Orthorhombic RbLi5O6 from first principles

This crystal was built from RbO (Immm) by replacing 83.3% of the Rb by Li in an ordered pattern.

Method
Structure relaxed by r2SCAN in the program VASP. Relaxed separately: the hybrid HSE06 (VASP) and PBEsol (VASP).

Computing times, on virtual CPUs of a shared Intel Xeon server
Method | k-points | One run
r2SCAN (VASP) | 6×6×6 | 2.7 min on 2 CPUs
PBEsol (VASP) | 6×6×6 | 2.2 min on 1 CPU
mBJ (VASP) | 6×6×6 | 6.4 min on 1 CPU
HSE06 (VASP) | 4×4×4 | 6.1 min on 16 CPUs
DSH (VASP) | 3×3×3 | 8.7 min on 2 CPUs
One run is the wall time to compute the 12-atom cell from scratch, at fixed geometry with those k-points, plus any analysis of its bands, orbitals and charges, which differs between methods. One run of DSH (VASP) leaves out the run for its permittivity. Semilocal runs correct the energies, forces and stresses of HSE06 (VASP) for a coarse k-mesh, and a single run's time leaves them out.

An atom moved by 0.9 Å as the cell relaxed, so its bonds may not be those that it was built with. A machine-learned potential finds that this structure, once disturbed, distorts and gains at least 75 meV per atom. The HSE06 k-mesh is coarse, which can put its gap about 0.05 eV off.

Structure
The crystal is orthorhombic (Imm2). Its primitive cell in POSCAR format:
RbLi5O6
1.0
0 -4.3 0
0 0 6.0165
-5.2337 -2.15 3.0082
O Li Rb
6 5 1
Direct
0.7164 0.0705 0.921
0.0074 0.2034 0.3333
0.3042 0.6583 0.7456
0.3625 0.0705 0.921
0.6593 0.2034 0.3333
0.9502 0.6583 0.7456
0.9948 0.2965 0.0104
0.6719 0.9736 0.6562
0.0735 0.8863 0.8529
0.3333 0.0051 0.3333
0.5931 0.4059 0.8138
0.3333 0.5682 0.3333

Properties
Method | Band gap (eV) | Formation energy (eV/atom) | Volume per atom (Å³) | Harmonic-mean hole mass (m_e)
r2SCAN | 2.50 | −1.378 | 11.28 | 2.91
HSE06 | 4.34 | −1.263 | 11.46 | n/a
PBEsol | 1.93 | −1.285 | 11.31 | 2.88

In r2SCAN the gap is indirect; the valence edge is mainly O p; the conduction edge is mainly O p. The hybrid DSH in the program VASP disagrees on the band gap, giving 7.06 eV. Local-orbital vdW-DF2 in the program SIESTA disagrees on the volume per atom, giving 12.34 Å³.

Stability
At 0 K, PBEsol finds it unstable, with imaginary vibration at the zone centre (down to 167i cm⁻¹).